Magnetic moments of FeCr2BiO8 (P-3m1)

The starting structure is that of ScTlMo2O8 (P-3m1), with Sc replaced by Fe, Mo replaced by Cr, and Tl replaced by Bi.

VASP relaxed the atoms and the lattice in PBE+U, with PBE PAW potentials (O, Cr_pv, Fe_pv, Bi), a 520 eV cutoff, Gaussian smearing of 0.05 eV, U = 3.7 eV on Cr d, U = 5.3 eV on Fe d and 5×5×4 k-points along the computed cell's own vectors. r2SCAN was run once at that geometry, with no U, from the same starting spins. Its potential for Cr has the 3p shell in the core. The spins are collinear and spin–orbit coupling is left out, so no moment has an orbital part. An atom's moment is the part within a sphere round it, so the atoms' moments needn't add up to the cell's. In a test, such moments on V to Ni lay typically 0.2 to 0.4 μB from measured ordered moments. In a test, a search of spin orders like the one below ended with antiparallel spins for three in four known antiferromagnets, and with parallel ones for seven in eight ferromagnets.

Computing times, on virtual CPUs of a shared Intel Xeon server
Method | k-points | Work | Runs | Total CPU time
PBE+U (VASP) | 5×5×4 | 1 cell of 12 atoms, relaxed | 9 | 3.4 h
r2SCAN (VASP) | 5×5×4 | 1 cell of 12 atoms, fixed geometry | 1 | 15 min
A total includes any relaxation, mostly from another method's geometry, and further runs for band edges, spin states, other properties or references, whose cells and meshes can differ.

A machine-learned potential finds that the relaxed structure, once disturbed, distorts and gains about 74 meV per atom or more. In a metal, r2SCAN tends to overstate moments. The PBE+U formation energy is against the pure elements, each relaxed by the same method but with no U on Cr or Fe. It includes the fitted corrections of Wang et al. (2021) that the Materials Project uses: −0.687 eV for each O, −1.999 eV for each Cr and −2.256 eV for each Fe. In a test on known compounds, such values lay typically 0.05 eV per atom from measured enthalpies, and over 0.18 in one case of ten. It doesn't show whether the crystal is stable against other compounds.

Net spin moment of the 12-atom cell: PBE+U gives 5.00 μB, r2SCAN gives 5.22 μB
Formation energy: PBE+U gives −1.622 eV/atom
Volume: PBE+U gives 14.74 Å³ per atom

In PBE+U the state given has parallel spins, and no gap or one of under 0.1 eV. Its spins started with sizes of 4 μB on Cr and 5 μB on Fe. The crystal was first relaxed from a start with parallel spins, and two other patterns of signs were then tried at that geometry. The first state is the one given. The nearest other had antiparallel spins that cancel, and lay 45 meV per atom of Cr or Fe above it. An order that wasn't tried may lie lower. The relaxation kept the symmetry of the atoms and their starting spins. Any distortions of under 0.02 Å were then averaged out.

The crystal is trigonal, P-3m1 (No. 164), with a = 5.651 Å, c = 6.395 Å. These and the sites are of the conventional cell, and the computed one has 12 atoms.

Element | Site | Position | Spin moment in PBE+U (μB) | Spin moment in r2SCAN (μB)
O | 6i | 0.3290, 0.1645, 0.2166 | −0.06 | 0.00
O | 2d | 1/3, 2/3, 0.4569 | −0.11 | −0.06
Cr | 2d | 2/3, 1/3, 0.2888 | 0.83 | 0.67
Fe | 1a | 0, 0, 0 | 3.72 | 3.71
Bi | 1b | 0, 0, 1/2 | 0.10 | 0.11